RbCs2TeF (P4/mmm)

RbCs2TeF was derived from RbK2TeF (P4/mmm) by replacing K by Cs.

VASP relaxed the cell in HSE06, with PBE PAW potentials (F, Rb_sv, Te_GW, Cs_sv), a 520 eV cutoff, Gaussian smearing of 0.02 eV, 25% exact exchange screened at 0.2 1/Å, and energies, forces and stresses corrected to twice the k-points along each axis by r2SCAN's change. A copy was also relaxed with r2SCAN (VASP) and the machine-learned potential SevenNet-0.

Computing times, on virtual CPUs of a shared Intel Xeon server
Method | k-points | One run
HSE06 (VASP) | 3×3×3 | not given
r2SCAN (VASP) | 5×5×5 | not given
SCAN (GPAW) | 5×5×5 | 2.8 min on 2 CPUs
HLE17 (VASP) | 5×5×5 | not given
DD-r2SCANH (VASP) | 3×3×3 | not given
SevenNet-0 | n/a | under 1 s on 1 CPU
One run is the wall time to compute the 5-atom cell from scratch, at fixed geometry with those k-points, plus any analysis of its bands, orbitals and charges, which differs between methods. One run of DD-r2SCANH (VASP) leaves out the run for its permittivity. Semilocal runs correct the energies, forces and stresses of HSE06 (VASP) for a coarse k-mesh, and a single run's time leaves them out.

Spin-orbit coupling is left out of the properties listed below, though the crystal holds Te. The HSE06 k-mesh is coarse, which can put its gap about 0.05 eV off.

The crystal is tetragonal (P4/mmm). Its primitive cell in POSCAR format:
RbCs2TeF
1.0
5.8325 0 0
0 5.8325 0
0 0 5.6751
F Cs Rb Te
1 2 1 1
Direct
0 0 0.5
0 0.5 0.5
0.5 0 0.5
0 0 0
0.5 0.5 0

Cs has 2 F at 2.92 and 4 Te at 4.07 Å; Rb has 2 F at 2.84 and 4 Te at 4.12 Å.

Property | HSE06 | r2SCAN | SevenNet-0
Band gap (eV) | 2.69 | 2.42 | n/a
Formation energy (eV/atom) | −1.772 | −1.916 | −1.626
Volume per atom (Å³) | 38.61 | 38.10 | 39.26
Bulk modulus (GPa) | n/a | n/a | 15
Harmonic-mean electron mass (m_e) | n/a | 0.326 | n/a
Harmonic-mean hole mass (m_e) | n/a | 0.65 | n/a

In HSE06 the gap is direct; the valence edge is mainly Te p. HLE17 in the program VASP disagrees on the harmonic-mean hole mass, giving 0.91 m_e. The hybrid DD-r2SCANH in the program VASP disagrees on the band gap, giving 3.62 eV.

At 0 K, PBEsol in the program VASP finds no imaginary vibration at the zone centre, though SevenNet-0 finds a vibration that is very soft or unstable.